Relaxed structures: LuH2

Shear strain was applied to LuH2 between [001] and [110]. The strain is the decrease of the right angle between them, in hundredths of a radian. Only the atoms relaxed in the strained cells.

LuH2 (Fm-3m), relaxed in AM05 (VASP):
{"group": "Fm-3m", "cell": {"a": 4.968}, "sites": [["H", "8c", 0.25, 0.25, 0.25], ["Lu", "4a", 0, 0, 0]]}

LuH2 (Fm-3m), relaxed in vdW-DF2 (VASP):
{"group": "Fm-3m", "cell": {"a": 5.107}, "sites": [["H", "8c", 0.25, 0.25, 0.25], ["Lu", "4a", 0, 0, 0]]}

LuH2 (Fm-3m), relaxed in rSCAN (GPAW):
{"group": "Fm-3m", "cell": {"a": 4.989}, "sites": [["H", "8c", 0.25, 0.25, 0.25], ["Lu", "4a", 0, 0, 0]]}

LuH2 (Fm-3m), relaxed in HSE06 (our DFT code):
{"group": "Fm-3m", "cell": {"a": 5.025}, "sites": [["H", "8c", 0.25, 0.25, 0.25], ["Lu", "4a", 0, 0, 0]]}

LuH2 (Fm-3m), relaxed in HISS (our DFT code):
{"group": "Fm-3m", "cell": {"a": 5.014}, "sites": [["H", "8c", 0.25, 0.25, 0.25], ["Lu", "4a", 0, 0, 0]]}

LuH2 (Fm-3m), +1.5% shear strain between [001] and [110], relaxed in r2SCAN (our DFT code):
{"group": "C2/m", "cell": {"a": 6.072, "b": 3.53, "c": 3.531, "beta": 124.69}, "sites": [["H", "4i", 0.25, 0.5, 0.2526], ["Lu", "2a", 0, 0, 0]]}

LuH2 (Fm-3m), +1.5% shear strain between [001] and [110], relaxed in PBEsol (our DFT code):
{"group": "C2/m", "cell": {"a": 6.03, "b": 3.506, "c": 3.506, "beta": 124.69}, "sites": [["H", "4i", 0.25, 0.5, 0.2531], ["Lu", "2a", 0, 0, 0]]}

LuH2 (Fm-3m), +1.5% shear strain between [001] and [110], relaxed in AM05 (VASP):
{"group": "C2/m", "cell": {"a": 6.042, "b": 3.513, "c": 3.513, "beta": 124.69}, "sites": [["H", "4i", 0.25, 0.5, 0.2531], ["Lu", "2a", 0, 0, 0]]}

LuH2 (Fm-3m), +1.5% shear strain between [001] and [110], relaxed in rSCAN (GPAW):
{"group": "C2/m", "cell": {"a": 6.068, "b": 3.528, "c": 3.528, "beta": 124.69}, "sites": [["H", "4i", 0.25, 0.5, 0.2526], ["Lu", "2a", 0, 0, 0]]}

LuH2 (Fm-3m), +1.5% shear strain between [001] and [110], relaxed in HSE06 (our DFT code):
{"group": "C2/m", "cell": {"a": 6.11, "b": 3.553, "c": 3.553, "beta": 124.69}, "sites": [["H", "4i", 0.25, 0.5, 0.2527], ["Lu", "2a", 0, 0, 0]]}

LuH2 (Fm-3m), +1.5% shear strain between [001] and [110], relaxed in optB88-vdW (CP2K):
{"group": "C2/m", "cell": {"a": 6.068, "b": 3.528, "c": 3.529, "beta": 124.69}, "sites": [["H", "4i", 0.25, 0.5, 0.2528], ["Lu", "2a", 0, 0, 0]]}

LuH2 (Fm-3m), +3% shear strain between [001] and [110], relaxed in r2SCAN (our DFT code):
{"group": "C2/m", "cell": {"a": 6.029, "b": 3.53, "c": 3.531, "beta": 124.11}, "sites": [["H", "4i", 0.2498, 0.5, 0.2551], ["Lu", "2a", 0, 0, 0]]}

LuH2 (Fm-3m), +3% shear strain between [001] and [110], relaxed in PBEsol (our DFT code):
{"group": "C2/m", "cell": {"a": 5.987, "b": 3.506, "c": 3.506, "beta": 124.11}, "sites": [["H", "4i", 0.2498, 0.5, 0.256], ["Lu", "2a", 0, 0, 0]]}

LuH2 (Fm-3m), +3% shear strain between [001] and [110], relaxed in AM05 (VASP):
{"group": "C2/m", "cell": {"a": 5.999, "b": 3.513, "c": 3.513, "beta": 124.11}, "sites": [["H", "4i", 0.2498, 0.5, 0.2561], ["Lu", "2a", 0, 0, 0]]}

LuH2 (Fm-3m), +3% shear strain between [001] and [110], relaxed in rSCAN (GPAW):
{"group": "C2/m", "cell": {"a": 6.024, "b": 3.528, "c": 3.528, "beta": 124.11}, "sites": [["H", "4i", 0.2498, 0.5, 0.2552], ["Lu", "2a", 0, 0, 0]]}

LuH2 (Fm-3m), +3% shear strain between [001] and [110], relaxed in HSE06 (our DFT code):
{"group": "C2/m", "cell": {"a": 6.067, "b": 3.553, "c": 3.553, "beta": 124.11}, "sites": [["H", "4i", 0.2498, 0.5, 0.2552], ["Lu", "2a", 0, 0, 0]]}

LuH2 (Fm-3m), +3% shear strain between [001] and [110], relaxed in optB88-vdW (CP2K):
{"group": "C2/m", "cell": {"a": 6.025, "b": 3.528, "c": 3.529, "beta": 124.11}, "sites": [["H", "4i", 0.2498, 0.5, 0.2554], ["Lu", "2a", 0, 0, 0]]}

LuH2 (Fm-3m), +4.5% shear strain between [001] and [110], relaxed in r2SCAN (our DFT code):
{"group": "C2/m", "cell": {"a": 5.985, "b": 3.53, "c": 3.531, "beta": 123.54}, "sites": [["H", "4i", 0.2496, 0.5, 0.2575], ["Lu", "2a", 0, 0, 0]]}

LuH2 (Fm-3m), +4.5% shear strain between [001] and [110], relaxed in PBEsol (our DFT code):
{"group": "C2/m", "cell": {"a": 5.944, "b": 3.506, "c": 3.507, "beta": 123.54}, "sites": [["H", "4i", 0.2496, 0.5, 0.2589], ["Lu", "2a", 0, 0, 0]]}

LuH2 (Fm-3m), +4.5% shear strain between [001] and [110], relaxed in AM05 (VASP):
{"group": "C2/m", "cell": {"a": 5.956, "b": 3.513, "c": 3.514, "beta": 123.54}, "sites": [["H", "4i", 0.2496, 0.5, 0.259], ["Lu", "2a", 0, 0, 0]]}

LuH2 (Fm-3m), +4.5% shear strain between [001] and [110], relaxed in vdW-DF2 (VASP):
{"group": "C2/m", "cell": {"a": 6.122, "b": 3.611, "c": 3.612, "beta": 123.54}, "sites": [["H", "4i", 0.2496, 0.5, 0.2564], ["Lu", "2a", 0, 0, 0]]}

LuH2 (Fm-3m), +4.5% shear strain between [001] and [110], relaxed in rSCAN (GPAW):
{"group": "C2/m", "cell": {"a": 5.981, "b": 3.528, "c": 3.529, "beta": 123.54}, "sites": [["H", "4i", 0.2496, 0.5, 0.2576], ["Lu", "2a", 0, 0, 0]]}

LuH2 (Fm-3m), +4.5% shear strain between [001] and [110], relaxed in HSE06 (our DFT code):
{"group": "C2/m", "cell": {"a": 6.024, "b": 3.553, "c": 3.554, "beta": 123.54}, "sites": [["H", "4i", 0.2496, 0.5, 0.2577], ["Lu", "2a", 0, 0, 0]]}

LuH2 (Fm-3m), +4.5% shear strain between [001] and [110], relaxed in HISS (our DFT code):
{"group": "C2/m", "cell": {"a": 6.011, "b": 3.545, "c": 3.546, "beta": 123.54}, "sites": [["H", "4i", 0.2496, 0.5, 0.2574], ["Lu", "2a", 0, 0, 0]]}

LuH2 (Fm-3m), +4.5% shear strain between [001] and [110], relaxed in optB88-vdW (CP2K):
{"group": "C2/m", "cell": {"a": 5.982, "b": 3.528, "c": 3.529, "beta": 123.54}, "sites": [["H", "4i", 0.2496, 0.5, 0.258], ["Lu", "2a", 0, 0, 0]]}
